AlGaTe3 (P21/m)

AlGaTe3 was modelled from InGaSe3 (P21/m) by replacing Se by Te, then replacing In by Al.

How was it computed?
Structure relaxed by r2SCAN+D3(BJ) in our DFT code. Relaxed separately: the hybrid HSE06+D3(BJ) (our DFT code).

Computing times, on virtual CPUs of a shared AMD EPYC server
Method | k-points | One run
r2SCAN+D3(BJ) (our DFT code) | 4×6×2 | 70 s on 1 CPU
r2SCAN+D3(BJ) (VASP) | 4×6×2 | not given
r2SCAN+rVV10 (our DFT code) | 4×6×2 | 30 s on 1 CPU
DD-r2SCANH+SOC (our DFT code) | 2×3×1 | 1.9 min on 2 CPUs
HSE06+D3(BJ) (our DFT code) | 3×5×2 | 45 s on 2 CPUs
One run is the wall time to compute the 10-atom cell from scratch, at fixed geometry with those k-points, plus any analysis of its bands, orbitals and charges, which differs between methods. One run of DD-r2SCANH+SOC (our DFT code) leaves out the run for its permittivity. Semilocal runs correct the energies, forces and stresses of HSE06+D3(BJ) (our DFT code) for a coarse k-mesh, and a single run's time leaves them out.

A machine-learned potential finds that this structure, once disturbed, distorts and gains at least 12 meV per atom. Spin-orbit coupling is left out of the properties listed below, though the crystal holds Te. HSE06+D3(BJ) (our DFT code): In tests on layered crystals, this functional made a layer's own lattice about 1% too small, and put the layers about 3% too close. The HSE06+D3(BJ) k-mesh is coarse, which can put its gap about 0.05 eV off.

Where are the atoms?
The crystal is monoclinic (P21/m). Its primitive cell in JSON:
{"lattice_angstrom": [[6.9263, 0.0, -0.7472], [0.0, 4.0071, 0.0], [-4.5042, 0.0, 12.0126]], "species": ["Ga", "Ga", "Te", "Te", "Te", "Te", "Te", "Te", "Al", "Al"], "fractional": [[0.2205, 0.75, 0.7884], [0.7795, 0.25, 0.2116], [0.8619, 0.75, 0.5893], [0.1381, 0.25, 0.4107], [0.5278, 0.75, 0.7257], [0.4722, 0.25, 0.2743], [0.837, 0.75, 0.0937], [0.163, 0.25, 0.9063], [0.2228, 0.75, 0.2892], [0.7772, 0.25, 0.7108]]}

What is known of its stability?
At 0 K, r2SCAN+D3(BJ) finds no imaginary vibration at the zone centre, though rVV10 in our DFT code finds almost no stiffness against one strain.

What does the calculation predict?
Band gap (eV): r2SCAN+D3(BJ) gives 0.99, HSE06+D3(BJ) gives 1.12
Formation energy (eV/atom): r2SCAN+D3(BJ) gives −0.354, HSE06+D3(BJ) gives −0.333
Volume per atom (Å³): r2SCAN+D3(BJ) gives 31.99, HSE06+D3(BJ) gives 29.50
Harmonic-mean electron mass (m_e): r2SCAN+D3(BJ) gives 0.283, HSE06+D3(BJ) gives 0.246

In r2SCAN+D3(BJ) the gap is nearly direct; the valence edge is mainly Te p; the conduction edge is mainly Te p and Ga s. rVV10 in our DFT code disagrees on the band gap, giving 0.41 eV. Local-orbital LDA in the program CP2K disagrees on the band gap, giving 0.55 eV. The machine-learned potential MACE-MPA-0+D3(BJ) has no result, as it relaxes the crystal to another structure.